Relaxed structures: HfZr3O8

A uniaxial stress strained HfZr3O8 along [110]. Positive strain is tensile. The atoms and the rest of the lattice relaxed, so that the only stress is the imposed one.

HfZr3O8 (P-4m2), -1% uniaxial strain along [110], relaxed in PBEsol (VASP):
{"group": "C222", "cell": {"a": 5.009, "b": 5.073, "c": 10.349}, "sites": [["Hf", "2c", 0, 0.5, 0.5], ["O", "4k", 0.25, 0.25, 0.149], ["O", "4k", 0.25, 0.25, 0.4002], ["O", "4k", 0.25, 0.25, 0.6472], ["O", "4k", 0.25, 0.25, 0.8982], ["Zr", "2b", 0, 0.5, 0], ["Zr", "4i", 0, 0, 0.2508]]}

HfZr3O8 (P-4m2), +1% uniaxial strain along [110], relaxed in PBEsol (VASP):
{"group": "C222", "cell": {"a": 5.047, "b": 5.11, "c": 10.316}, "sites": [["Hf", "2c", 0, 0.5, 0.5], ["O", "4k", 0.25, 0.25, 0.1013], ["O", "4k", 0.25, 0.25, 0.3523], ["O", "4k", 0.25, 0.25, 0.5993], ["O", "4k", 0.25, 0.25, 0.8505], ["Zr", "2b", 0, 0.5, 0], ["Zr", "4i", 0, 0, 0.2508]]}

HfZr3O8 (P-4m2), +2% uniaxial strain along [110], relaxed in PBEsol (VASP):
{"group": "C222", "cell": {"a": 5.035, "b": 5.161, "c": 10.305}, "sites": [["Hf", "2c", 0, 0.5, 0.5], ["O", "4k", 0.25, 0.25, 0.1008], ["O", "4k", 0.25, 0.25, 0.3518], ["O", "4k", 0.25, 0.25, 0.5989], ["O", "4k", 0.25, 0.25, 0.85], ["Zr", "2b", 0, 0.5, 0], ["Zr", "4i", 0, 0, 0.2508]]}

HfZr3O8 (P-4m2), +2% uniaxial strain along [110], other dimensions held, relaxed in PBEsol (VASP):
{"group": "C222", "cell": {"a": 5.06, "b": 5.161, "c": 10.33}, "sites": [["Hf", "2c", 0, 0.5, 0.5], ["O", "4k", 0.25, 0.25, 0.1001], ["O", "4k", 0.25, 0.25, 0.3511], ["O", "4k", 0.25, 0.25, 0.5981], ["O", "4k", 0.25, 0.25, 0.8493], ["Zr", "2b", 0, 0.5, 0], ["Zr", "4i", 0, 0, 0.2508]]}
